Crystal record: Sr2Au2ZnSi5 (Amm2)

This crystal was modelled from SrAuZn3 (I4mm) by replacing 83.3% of the Zn by Si in an ordered pattern.

The DFT code relaxed the cell in PBEsol, with the DFT code's soft PAW datasets, plane waves to 420 eV, Gaussian smearing of 0.1 eV. A copy was also relaxed with the hybrid HSE12+SOC, the machine-learned potential PET-OMat-S and r2SCAN.

Computing times, on virtual CPUs of a shared AMD EPYC server
Method | k-points | One run
PBEsol | 5×6×6 | 44 s on 1 CPU
r2SCAN | 5×6×6 | 43 s on 1 CPU
HSE12+SOC | 5×6×6 | 3.8 min on 16 CPUs
PET-OMat-S | n/a | under 1 s on 1 CPU
One run is the wall time to compute the 10-atom cell from scratch, at fixed geometry with those k-points, plus any analysis of its bands, orbitals and charges, which differs between methods.

HSE12+SOC tends to make a metal's bands too wide and its moments too large, so a GGA is often nearer to measurement. HSE12 is a refit of the screened hybrid HSE06, with more exact exchange. The density of states is a broadened average over interpolated bands, and can be 20% or more from the value at the Fermi level itself.

Property | Method and value
Formation energy (eV/atom) | PBEsol gives −0.414, PET-OMat-S gives −0.352, r2SCAN gives −0.358
Volume per atom (Å³) | PBEsol gives 19.25, HSE12+SOC gives 19.65, PET-OMat-S gives 20.14, r2SCAN gives 19.72
Bulk modulus (GPa) | PBEsol gives 83, PET-OMat-S gives 70, r2SCAN gives 80
Density of states within 0.4 eV of E_F (states/eV per atom) | PBEsol gives 0.33, HSE12+SOC gives 0.28, r2SCAN gives 0.32
Shear modulus (GPa) | PBEsol gives 36, PET-OMat-S gives 29, r2SCAN gives 37
Debye temperature from elasticity (K) | PBEsol gives 288, PET-OMat-S gives 262, r2SCAN gives 294

It has no band gap in PBEsol. It has none in HSE12+SOC either.

At 0 K, PBEsol finds no imaginary vibration at the zone centre.

The crystal is orthorhombic (Amm2). Its primitive cell in extended XYZ format, in Å:
10
Lattice="-4.3932 4.3932 0 -4.3396 -4.3396 0 2.1698 2.1698 5.0487" pbc="T T T"
Zn -2.197 2.197 1.224
Si -2.17 -2.17 1.282
Si -4.393 2.229 2.53
Si -0.001 2.164 2.53
Si -2.229 4.393 2.53
Si -2.164 0.001 2.53
Sr 0 0 0.061
Sr -4.366 0.027 0.075
Au 0 0 3.83
Au -4.366 0.027 3.699